Computed properties of Mg3CdAsSe2I (P1)

This crystal was modelled from Cd4AsSe2I (I-42m) by rearranging the As and Se atoms into a pattern of space group I-4, then replacing 75% of the Cd by Mg in an ordered pattern.

Method
HSE06: hybrid DFT (VASP), gave the structure
r2SCAN: meta-GGA DFT (VASP), relaxed for itself
PET-OMat-S: machine-learned potential, relaxed for itself

Computing times, on virtual CPUs of a shared Intel Xeon server
Method | k-points | One run
HSE06 (VASP) | 3×3×3 | 5.7 min on 8 CPUs
r2SCAN (VASP) | 6×6×6 | 3.7 min on 6 CPUs
HLE17 (VASP) | 6×6×6 | 12 min on 2 CPUs
SCAN0 (VASP) | 3×3×3 | 3.7 min on 8 CPUs
PET-OMat-S | n/a | under 1 s on 1 CPU
One run is the wall time to compute the 8-atom cell from scratch, at fixed geometry with those k-points, plus any analysis of its bands, orbitals and charges, which differs between methods. Semilocal runs correct the energies, forces and stresses of HSE06 (VASP) for a coarse k-mesh, and a single run's time leaves them out.

Spin-orbit coupling is left out of the properties listed below, though the crystal holds I. The formation energy's elemental references include the I2 molecule. The HSE06 k-mesh is coarse, which can put its gap about 0.05 eV off.

Structure
Triclinic, P1 (No. 1), with a = 6.165 Å, b = 6.167 Å, c = 7.537 Å, α = 66.1°, β = 66.0°, γ = 90.0°
Se (0.996, 0.003, 0.993), (0.744, 0.260, 1/2)
As (0.261, 0.736, 0.510)
Mg (0.916, 0.372, 0.721), (0.637, 0.646, 0.266), (0.360, 0.921, 0.720)
Cd (0.080, 0.051, 0.299)
I (0.505, 0.511, 0.992)

Stability
At 0 K, PET-OMat-S finds no imaginary vibration in a supercell of 64 atoms. Its HSE06 energy of mixing from Cd4AsSe2I and Mg4AsSe2I in the I-4 structure is −4 meV/atom.

Properties
Band gap (eV): HSE06 gives 2.39, r2SCAN gives 2.08
Formation energy (eV/atom): HSE06 gives −0.977, r2SCAN gives −1.024, PET-OMat-S gives −0.851
Volume per atom (Å³): HSE06 gives 29.33, r2SCAN gives 29.19, PET-OMat-S gives 30.17
Bulk modulus (GPa): PET-OMat-S gives 35

In HSE06 the gap is direct; the valence edge is mainly As p and Se p. SCAN0 typically makes a semiconductor's gap 0.7 eV too wide. The hybrid SCAN0 in the program VASP disagrees on the band gap, giving 3.28 eV. Local-orbital LDA in the program GPAW disagrees on the band gap, giving 1.31 eV.